Crystal record: LaYH2ClI3 (P3m1)

This crystal was built from Y2H2ClI3 (P3m1) by making a 2 + 2 superlattice of Y and Lu (0001) planes, then replacing Lu by La.

Method
Our DFT code relaxed the cell in r2SCAN+D3(BJ), with our DFT code's soft PAW datasets, plane waves to 500 eV, Gaussian smearing of 0.1 eV. That geometry also served for the hybrid HSE06+D3(BJ) (our DFT code). A copy was also relaxed with rVV10 (our DFT code).

Computing times, on virtual CPUs of a shared AMD EPYC server
Method | k-points | One run
r2SCAN+D3(BJ) (our DFT code) | 10×10×1 | 2.1 min on 1 CPU
r2SCAN+D3(BJ) (VASP) | 10×10×1 | not given
rVV10 (our DFT code) | 10×10×1 | 83 s on 1 CPU
r2SCAN (VASP) | 10×10×1 | not given
TASK (VASP) | 10×10×1 | not given
RS-DDH (our DFT code) | 6×6×1 | 83 s on 4 CPUs
HSE06+D3(BJ) (our DFT code) | 10×10×1 | 1.8 min on 8 CPUs
One run is the wall time to compute the 16-atom cell from scratch, at fixed geometry with those k-points, plus any analysis of its bands, orbitals and charges, which differs between methods. One run of RS-DDH (our DFT code) leaves out the run for its permittivity.

Spin-orbit coupling is left out of the properties listed below, though the crystal holds I. The formation energy's elemental references include the I2 molecule.

Structure
The crystal is trigonal (P3m1). Its primitive cell in fractional coordinates:
a, b, c = 4.054, 4.054, 29.806 Å; α, β, γ = 90°, 90°, 120°
H 0.3333 0.6667 0.2436
H 0.3333 0.6667 0.7382
H 0.6667 0.3333 0.0008
H 0.6667 0.3333 0.5049
Cl 0.6667 0.3333 0.1831
Cl 0.6667 0.3333 0.6829
La 0 0 0.0008
La 0 0 0.2417
Y 0 0 0.505
Y 0 0 0.737
I 0.3333 0.6667 0.076
I 0.3333 0.6667 0.575
I 0.3333 0.6667 0.4348
I 0.3333 0.6667 0.9255
I 0.6667 0.3333 0.3173
I 0.6667 0.3333 0.8079

Properties
Method | Band gap (eV) | Formation energy (eV/atom) | Volume per atom (Å³) | Harmonic-mean electron mass (m_e)
r2SCAN+D3(BJ) | 2.99 | −1.751 | 26.51 | 1.226
HSE06+D3(BJ) | 3.63 | n/a | n/a | 1.877
rVV10 | 2.52 | −1.631 | 26.65 | 1.176

In r2SCAN+D3(BJ) the gap is indirect; the valence edge is mainly I p and H s; the conduction edge is mainly La f and La d.

Stability
At 0 K, rVV10 finds no imaginary vibration at the zone centre.